Relaxed structures: In2Se

In In2Se, every In atom was replaced by Na, Ag, Au or Tl. Each began in the structure of In2Se, and the atoms and the lattice relaxed within its symmetry.

In2Se (P-3m1), relaxed in vdW-DF3-opt1 (Quantum ESPRESSO):
{"group": "P-3m1", "cell": {"a": 4.103, "c": 5.551}, "sites": [["In", "2d", "1/3", "2/3", 0.3108], ["Se", "1a", 0, 0, 0]]}

In2Se (P-3m1), relaxed in rSCAN (VASP):
{"group": "P-3m1", "cell": {"a": 4.159, "c": 5.542}, "sites": [["In", "2d", "1/3", "2/3", 0.3093], ["Se", "1a", 0, 0, 0]]}

In2Se (P-3m1), relaxed in HSE03 (our DFT code):
{"group": "P-3m1", "cell": {"a": 4.194, "c": 5.553}, "sites": [["In", "2d", "1/3", "2/3", 0.3059], ["Se", "1a", 0, 0, 0]]}

In2Se (P-3m1), relaxed in vdW-DF-cx (SIESTA):
{"group": "P-3m1", "cell": {"a": 4.156, "c": 5.552}, "sites": [["In", "2d", "1/3", "2/3", 0.3134], ["Se", "1a", 0, 0, 0]]}

Na2Se (P-3m1), relaxed in r2SCAN (our DFT code) (doubtful):
{"group": "P-3m1", "cell": {"a": 4.596, "c": 4.792}, "sites": [["Na", "2d", "1/3", "2/3", 0.2163], ["Se", "1a", 0, 0, 0]]}

Na2Se (P-3m1), relaxed in PBEsol (our DFT code):
{"group": "P-3m1", "cell": {"a": 4.576, "c": 4.628}, "sites": [["Na", "2d", "1/3", "2/3", 0.2279], ["Se", "1a", 0, 0, 0]]}

Na2Se (P-3m1), relaxed in rSCAN (VASP):
{"group": "P-3m1", "cell": {"a": 4.617, "c": 5.042}, "sites": [["Na", "2d", "1/3", "2/3", 0.1987], ["Se", "1a", 0, 0, 0]]}

Na2Se (P-3m1), relaxed in HSE06 (our DFT code):
{"group": "P-3m1", "cell": {"a": 4.615, "c": 5.135}, "sites": [["Na", "2d", "1/3", "2/3", 0.1966], ["Se", "1a", 0, 0, 0]]}

Na2Se (P-3m1), relaxed in HSE03 (our DFT code):
{"group": "P-3m1", "cell": {"a": 4.617, "c": 5.129}, "sites": [["Na", "2d", "1/3", "2/3", 0.1972], ["Se", "1a", 0, 0, 0]]}

Na2Se (P-3m1), relaxed in vdW-DF-cx (SIESTA):
{"group": "P-3m1", "cell": {"a": 4.62, "c": 4.468}, "sites": [["Na", "2d", "1/3", "2/3", 0.2468], ["Se", "1a", 0, 0, 0]]}

Ag2Se (P-3m1), unstable to distortion according to a learned potential, relaxed in PBEsol (our DFT code):
{"group": "P-3m1", "cell": {"a": 4.209, "c": 3.812}, "sites": [["Ag", "2d", "1/3", "2/3", 0.3064], ["Se", "1a", 0, 0, 0]]}

Ag2Se (P-3m1), unstable to distortion according to a learned potential, relaxed in rSCAN (VASP):
{"group": "P-3m1", "cell": {"a": 4.256, "c": 3.931}, "sites": [["Ag", "2d", "1/3", "2/3", 0.3058], ["Se", "1a", 0, 0, 0]]}

Ag2Se (P-3m1), unstable to distortion according to a learned potential, relaxed in HSE06 (our DFT code):
{"group": "P-3m1", "cell": {"a": 4.321, "c": 3.901}, "sites": [["Ag", "2d", "1/3", "2/3", 0.2861], ["Se", "1a", 0, 0, 0]]}

Ag2Se (P-3m1), unstable to distortion according to a learned potential, relaxed in HSE03 (our DFT code):
{"group": "P-3m1", "cell": {"a": 4.321, "c": 3.911}, "sites": [["Ag", "2d", "1/3", "2/3", 0.2872], ["Se", "1a", 0, 0, 0]]}

Ag2Se (P-3m1), unstable to distortion according to a learned potential, relaxed in vdW-DF-cx (SIESTA) (doubtful: it relaxed to a cell whose proportions differ from the given one's by over 8%):
{"group": "P-3m1", "cell": {"a": 4.344, "c": 3.665}, "sites": [["Ag", "2d", "1/3", "2/3", 0.3095], ["Se", "1a", 0, 0, 0]]}

Au2Se (P-3m1), unstable to distortion according to a learned potential, relaxed in PBEsol (our DFT code):
{"group": "P-3m1", "cell": {"a": 3.721, "c": 4.866}, "sites": [["Au", "2d", "1/3", "2/3", 0.3302], ["Se", "1a", 0, 0, 0]]}

Au2Se (P-3m1), unstable to distortion according to a learned potential, relaxed in rSCAN (VASP):
{"group": "P-3m1", "cell": {"a": 3.812, "c": 4.81}, "sites": [["Au", "2d", "1/3", "2/3", 0.3306], ["Se", "1a", 0, 0, 0]]}

Au2Se (P-3m1), unstable to distortion according to a learned potential, relaxed in HSE06 (our DFT code):
{"group": "P-3m1", "cell": {"a": 3.863, "c": 4.678}, "sites": [["Au", "2d", "1/3", "2/3", 0.3267], ["Se", "1a", 0, 0, 0]]}

Au2Se (P-3m1), unstable to distortion according to a learned potential, relaxed in HSE03 (our DFT code):
{"group": "P-3m1", "cell": {"a": 3.863, "c": 4.692}, "sites": [["Au", "2d", "1/3", "2/3", 0.327], ["Se", "1a", 0, 0, 0]]}

Tl2Se (P-3m1), relaxed in r2SCAN (our DFT code):
{"group": "P-3m1", "cell": {"a": 4.453, "c": 5.812}, "sites": [["Se", "1a", 0, 0, 0], ["Tl", "2d", "1/3", "2/3", 0.2824]]}

Tl2Se (P-3m1), relaxed in PBEsol (our DFT code):
{"group": "P-3m1", "cell": {"a": 4.417, "c": 5.476}, "sites": [["Se", "1a", 0, 0, 0], ["Tl", "2d", "1/3", "2/3", 0.2919]]}

Tl2Se (P-3m1), relaxed in vdW-DF3-opt1 (Quantum ESPRESSO):
{"group": "P-3m1", "cell": {"a": 4.46, "c": 5.458}, "sites": [["Se", "1a", 0, 0, 0], ["Tl", "2d", "1/3", "2/3", 0.2928]]}

Tl2Se (P-3m1), relaxed in rSCAN (VASP):
{"group": "P-3m1", "cell": {"a": 4.457, "c": 5.817}, "sites": [["Se", "1a", 0, 0, 0], ["Tl", "2d", "1/3", "2/3", 0.2823]]}

Tl2Se (P-3m1), relaxed in HSE03 (our DFT code):
{"group": "P-3m1", "cell": {"a": 4.454, "c": 6.071}, "sites": [["Se", "1a", 0, 0, 0], ["Tl", "2d", "1/3", "2/3", 0.272]]}

Tl2Se (P-3m1), relaxed in vdW-DF-cx (SIESTA):
{"group": "P-3m1", "cell": {"a": 4.514, "c": 5.478}, "sites": [["Se", "1a", 0, 0, 0], ["Tl", "2d", "1/3", "2/3", 0.2943]]}

Tl2Se (P-3m1), held on the lattice of In2Se, relaxed in r2SCAN (our DFT code):
{"group": "P-3m1", "cell": {"a": 4.135, "c": 5.551}, "sites": [["Se", "1a", 0, 0, 0], ["Tl", "2d", "1/3", "2/3", 0.3044]]}

Tl2Se (P-3m1), held on the lattice of In2Se, relaxed in PBEsol (our DFT code):
{"group": "P-3m1", "cell": {"a": 4.044, "c": 5.552}, "sites": [["Se", "1a", 0, 0, 0], ["Tl", "2d", "1/3", "2/3", 0.307]]}

Tl2Se (P-3m1), held on the lattice of In2Se, relaxed in rSCAN (VASP):
{"group": "P-3m1", "cell": {"a": 4.15, "c": 5.561}, "sites": [["Se", "1a", 0, 0, 0], ["Tl", "2d", "1/3", "2/3", 0.3036]]}

Tl2Se (P-3m1), held on the lattice of In2Se, relaxed in HSE06 (our DFT code):
{"group": "P-3m1", "cell": {"a": 4.194, "c": 5.547}, "sites": [["Se", "1a", 0, 0, 0], ["Tl", "2d", "1/3", "2/3", 0.2997]]}

Tl2Se (P-3m1), held on the lattice of In2Se, relaxed in HSE03 (our DFT code):
{"group": "P-3m1", "cell": {"a": 4.194, "c": 5.554}, "sites": [["Se", "1a", 0, 0, 0], ["Tl", "2d", "1/3", "2/3", 0.3001]]}

Tl2Se (P-3m1), held on the lattice of In2Se, relaxed in vdW-DF-cx (SIESTA):
{"group": "P-3m1", "cell": {"a": 4.155, "c": 5.555}, "sites": [["Se", "1a", 0, 0, 0], ["Tl", "2d", "1/3", "2/3", 0.3078]]}
